Tetragonal MgRhZn from first principles

The starting structure is a calculated one from the Alexandria database (agm003160967).

The geometry is from r2SCAN (our DFT code, 500 eV cutoff) under symmetry constraints. Values from PBEsol (our DFT code) follow a separate relaxation.

Computing times, on virtual CPUs of a shared AMD EPYC server
Method | k-points | One run
r2SCAN (our DFT code) | 11×11×11 | 33 s on 1 CPU
PBEsol (our DFT code) | 11×11×11 | 17 s on 1 CPU
SCAN+rVV10 (VASP) | 11×11×11 | not given
rSCAN (GPAW) | 11×11×11 | not given
HSE06 (our DFT code) | 9×9×9 | 53 s on 2 CPUs
HISS (our DFT code) | 9×9×9 | 53 s on 2 CPUs
One run is the wall time to compute the 3-atom cell from scratch, at fixed geometry with those k-points, plus any analysis of its bands, orbitals and charges, which differs between methods.

The plasma energy is the unscreened one, from the bands' slopes on the Fermi surface, which was sampled on a fine grid of its own, and not on the k-mesh. It is not the plasmon's energy, which is shifted by transitions between bands. Among metals that have been measured, Drude fits to optical data mostly come within 10% of such values for simple and noble metals. They are up to about 40% lower for transition metals and their compounds, and lower still for strongly correlated ones. The mean over directions is a root mean square. The resistivity is only the part that phonons cause in a perfect, ordered crystal, by the Boltzmann equation with harmonic phonons and no thermal expansion. In tests, half of 74 compounds measured 1.1 to 2 times r2SCAN's value, or 1.2 to 2.1 times PBEsol's, in part from their defects. A quarter measured more, carbides often several times as much, and a few about a third less than was computed. The mean over directions is the inverse of the mean conductivity, and is near a polycrystal's value.

Method | Formation energy (eV/atom) | Volume per atom (Å³) | Resistivity from phonons at 300 K (mean over directions), in μΩ cm | Drude plasma energy (mean over directions), in eV
r2SCAN | −0.432 | 14.88 | 10.0 | 5.41
PBEsol | −0.379 | 14.75 | 10.2 | 5.25

It has no band gap in r2SCAN. It has none in HSE06 or HISS either.

At 0 K, r2SCAN finds no imaginary vibration in a supercell of 192 atoms.

The crystal is tetragonal (I4mm). Its primitive cell in extended XYZ format, in Å:
3
Lattice="0 -3.1382 0 -3.1382 0 0 1.5691 -1.5691 -4.5325" pbc="T T T"
Mg -1.569 -1.569 -4.525
Zn 0 -3.138 -2.801
Rh -1.569 -1.569 -1.516